Computed properties of CoPtPd2Ni4 (P4mm)

CoPtPd2Ni4 was derived from FePtPd2Ni4 (P4mm; itself made from Ni3Fe by substitution) by replacing Fe by Co.

Structure relaxed by r2SCAN in our DFT code. Also run on that structure: LDA (our DFT code). Relaxed separately: PBEsol (VASP) and the machine-learned potential PET-OMat-S.

Computing times, on virtual CPUs of a shared Intel Xeon (Granite Rapids) server
Method | k-points | One run
r2SCAN (our DFT code) | 10×10×5 | 2.2 min on 8 CPUs
r2SCAN (VASP) | 10×10×5 | not given
PBEsol (VASP) | 10×10×5 | not given
LDA (our DFT code) | 10×10×5 | 5.5 min on 1 CPU
PET-OMat-S | n/a | under 1 s on 1 CPU
One run is the wall time to compute the 8-atom cell from scratch, at fixed geometry with those k-points, plus any analysis of its bands, orbitals and charges, which differs between methods.

r2SCAN tends to overstate a metal's moments. The density of states is a broadened average over interpolated bands, and can be 20% or more from the value at the Fermi level itself. The spins were started parallel, and another order may lie lower.

The crystal is tetragonal, P4mm (No. 99), with a = 3.754 Å, c = 7.062 Å. Its sites are Co 1a (0, 0, 0.476); Ni 2c (0, 1/2, 0.263), 1b (1/2, 1/2, 0.020), 1b (1/2, 1/2, 0.483); Pd 2c (0, 1/2, 0.736); Pt 1a (0, 0, 0.021).

Property | r2SCAN | PBEsol | PET-OMat-S | LDA
Formation energy (eV/atom) | −0.022 | 0.012 | 0.000 | n/a
Spin moment per atom (μB) | 0.76 | 0.68 | n/a | 0.67
Volume per atom (Å³) | 12.44 | 12.15 | 12.64 | n/a
Bulk modulus (GPa) | n/a | n/a | 184 | n/a
Density of states at E_F (states/eV per atom) | 0.80 | 1.42 | n/a | 1.50

It has no band gap in r2SCAN.

At 0 K, PET-OMat-S finds no imaginary vibration in a supercell of 32 atoms.